Relaxed structures: Sn3GeSe4

A uniaxial stress strained Sn3GeSe4 along [010]. Positive strain is tensile. Indices refer to the conventional cell of the ordered crystal (Pm). The atoms and the rest of the lattice relaxed, so that the only stress is the imposed one.

Sn3GeSe4 (Pm), relaxed in r2SCAN+rVV10 (our DFT code):
{"group": "Pm", "cell": {"a": 4.574, "b": 4.043, "c": 11.416, "beta": 90.19}, "sites": [["Ge", "1b", 0.2327, 0.5, 0.7598], ["Se", "1a", 0.0935, 0, 0.2381], ["Se", "1a", 0.5912, 0, 0.7427], ["Se", "1b", 0.1193, 0.5, 0.5415], ["Se", "1b", 0.5904, 0.5, 0.0295], ["Sn", "1a", 0.7174, 0, 0.5063], ["Sn", "1a", 0.9934, 0, 0.997], ["Sn", "1b", 0.4972, 0.5, 0.2654]]}

Sn3GeSe4 (Pm), relaxed in rVV10 (our DFT code):
{"group": "Pm", "cell": {"a": 4.558, "b": 4.174, "c": 11.744, "beta": 90.23}, "sites": [["Ge", "1b", 0.2369, 0.5, 0.7569], ["Se", "1a", 0.077, 0, 0.2408], ["Se", "1a", 0.607, 0, 0.7452], ["Se", "1b", 0.1352, 0.5, 0.5388], ["Se", "1b", 0.5734, 0.5, 0.0269], ["Sn", "1a", 0.7213, 0, 0.509], ["Sn", "1a", 0.9898, 0, 0.0002], ["Sn", "1b", 0.4943, 0.5, 0.2623]]}

Sn3GeSe4 (Pm), relaxed in LDA (CP2K):
{"group": "Pm", "cell": {"a": 4.383, "b": 4.029, "c": 11.2, "beta": 90.19}, "sites": [["Ge", "1b", 0.2273, 0.5, 0.7625], ["Se", "1a", 0.0813, 0, 0.2413], ["Se", "1a", 0.6015, 0, 0.7465], ["Se", "1b", 0.1303, 0.5, 0.5396], ["Se", "1b", 0.5782, 0.5, 0.025], ["Sn", "1a", 0.7125, 0, 0.5051], ["Sn", "1a", 0.9999, 0, 0.9948], ["Sn", "1b", 0.5039, 0.5, 0.2652]]}

Sn3GeSe4 (Pm), -0.75% uniaxial strain along [010], relaxed in r2SCAN+rVV10 (our DFT code):
{"group": "Pm", "cell": {"a": 4.606, "b": 4.012, "c": 11.414, "beta": 90.15}, "sites": [["Ge", "1b", 0.2345, 0.5, 0.76], ["Se", "1a", 0.0927, 0, 0.238], ["Se", "1a", 0.5918, 0, 0.7424], ["Se", "1b", 0.1202, 0.5, 0.5415], ["Se", "1b", 0.5897, 0.5, 0.0298], ["Sn", "1a", 0.72, 0, 0.5058], ["Sn", "1a", 0.9912, 0, 0.9967], ["Sn", "1b", 0.4947, 0.5, 0.2658]]}

Sn3GeSe4 (Pm), -0.75% uniaxial strain along [010], relaxed in rVV10 (our DFT code):
{"group": "Pm", "cell": {"a": 4.588, "b": 4.143, "c": 11.73, "beta": 90.2}, "sites": [["Ge", "1b", 0.2387, 0.5, 0.7574], ["Se", "1a", 0.0766, 0, 0.2407], ["Se", "1a", 0.6074, 0, 0.7449], ["Se", "1b", 0.136, 0.5, 0.5389], ["Se", "1b", 0.5731, 0.5, 0.0273], ["Sn", "1a", 0.7241, 0, 0.5082], ["Sn", "1a", 0.9873, 0, 0.9996], ["Sn", "1b", 0.4916, 0.5, 0.263]]}

Sn3GeSe4 (Pm), -1.5% uniaxial strain along [010], relaxed in r2SCAN+rVV10 (our DFT code):
{"group": "Pm", "cell": {"a": 4.639, "b": 3.982, "c": 11.41, "beta": 90.1}, "sites": [["Ge", "1b", 0.2363, 0.5, 0.7604], ["Se", "1a", 0.0918, 0, 0.2378], ["Se", "1a", 0.5926, 0, 0.7424], ["Se", "1b", 0.1214, 0.5, 0.5418], ["Se", "1b", 0.589, 0.5, 0.0297], ["Sn", "1a", 0.7228, 0, 0.5056], ["Sn", "1a", 0.9888, 0, 0.9963], ["Sn", "1b", 0.4921, 0.5, 0.2659]]}

Sn3GeSe4 (Pm), -1.5% uniaxial strain along [010], relaxed in rVV10 (our DFT code):
{"group": "Pm", "cell": {"a": 4.619, "b": 4.112, "c": 11.727, "beta": 90.15}, "sites": [["Ge", "1b", 0.2406, 0.5, 0.758], ["Se", "1a", 0.076, 0, 0.2404], ["Se", "1a", 0.6079, 0, 0.7446], ["Se", "1b", 0.1369, 0.5, 0.5392], ["Se", "1b", 0.5727, 0.5, 0.0275], ["Sn", "1a", 0.727, 0, 0.5078], ["Sn", "1a", 0.9849, 0, 0.999], ["Sn", "1b", 0.4889, 0.5, 0.2634]]}

Sn3GeSe4 (Pm), -2.25% uniaxial strain along [010], relaxed in r2SCAN+rVV10 (our DFT code):
{"group": "Pm", "cell": {"a": 4.672, "b": 3.952, "c": 11.409, "beta": 90.03}, "sites": [["Ge", "1b", 0.2381, 0.5, 0.7608], ["Se", "1a", 0.0908, 0, 0.2377], ["Se", "1a", 0.5932, 0, 0.7424], ["Se", "1b", 0.1227, 0.5, 0.542], ["Se", "1b", 0.5884, 0.5, 0.0297], ["Sn", "1a", 0.7258, 0, 0.5055], ["Sn", "1a", 0.9865, 0, 0.996], ["Sn", "1b", 0.4894, 0.5, 0.266]]}

Sn3GeSe4 (Pm), -2.25% uniaxial strain along [010], relaxed in rVV10 (our DFT code):
{"group": "Pm", "cell": {"a": 4.654, "b": 4.08, "c": 11.728, "beta": 90.1}, "sites": [["Ge", "1b", 0.2429, 0.5, 0.7588], ["Se", "1a", 0.075, 0, 0.2397], ["Se", "1a", 0.6087, 0, 0.7446], ["Se", "1b", 0.1381, 0.5, 0.5399], ["Se", "1b", 0.5719, 0.5, 0.0276], ["Sn", "1a", 0.7301, 0, 0.5077], ["Sn", "1a", 0.9821, 0, 0.9983], ["Sn", "1b", 0.486, 0.5, 0.2635]]}

Sn3GeSe4 (Pm), -2.25% uniaxial strain along [010], relaxed in LDA (CP2K):
{"group": "Pm", "cell": {"a": 4.469, "b": 3.938, "c": 11.192, "beta": 90.07}, "sites": [["Ge", "1b", 0.2336, 0.5, 0.7642], ["Se", "1a", 0.0788, 0, 0.2406], ["Se", "1a", 0.6038, 0, 0.7459], ["Se", "1b", 0.1337, 0.5, 0.5407], ["Se", "1b", 0.576, 0.5, 0.0255], ["Sn", "1a", 0.7213, 0, 0.5038], ["Sn", "1a", 0.9919, 0, 0.9931], ["Sn", "1b", 0.4959, 0.5, 0.2663]]}

Sn3GeSe4 (Pm), -2.25% uniaxial strain along [010], other dimensions held, relaxed in r2SCAN+rVV10 (our DFT code):
{"group": "Pm", "cell": {"a": 4.574, "b": 3.952, "c": 11.413, "beta": 90.17}, "sites": [["Ge", "1b", 0.2334, 0.5, 0.7609], ["Se", "1a", 0.089, 0, 0.2378], ["Se", "1a", 0.5956, 0, 0.7429], ["Se", "1b", 0.1231, 0.5, 0.5419], ["Se", "1b", 0.5862, 0.5, 0.0297], ["Sn", "1a", 0.7172, 0, 0.5052], ["Sn", "1a", 0.9933, 0, 0.9955], ["Sn", "1b", 0.4969, 0.5, 0.2661]]}

Sn3GeSe4 (Pm), -2.25% uniaxial strain along [010], other dimensions held, relaxed in rVV10 (our DFT code):
{"group": "Pm", "cell": {"a": 4.558, "b": 4.08, "c": 11.741, "beta": 90.24}, "sites": [["Ge", "1b", 0.2377, 0.5, 0.7579], ["Se", "1a", 0.0729, 0, 0.2405], ["Se", "1a", 0.6115, 0, 0.7448], ["Se", "1b", 0.1389, 0.5, 0.5391], ["Se", "1b", 0.5695, 0.5, 0.0279], ["Sn", "1a", 0.7214, 0, 0.5073], ["Sn", "1a", 0.9894, 0, 0.9987], ["Sn", "1b", 0.4938, 0.5, 0.2638]]}
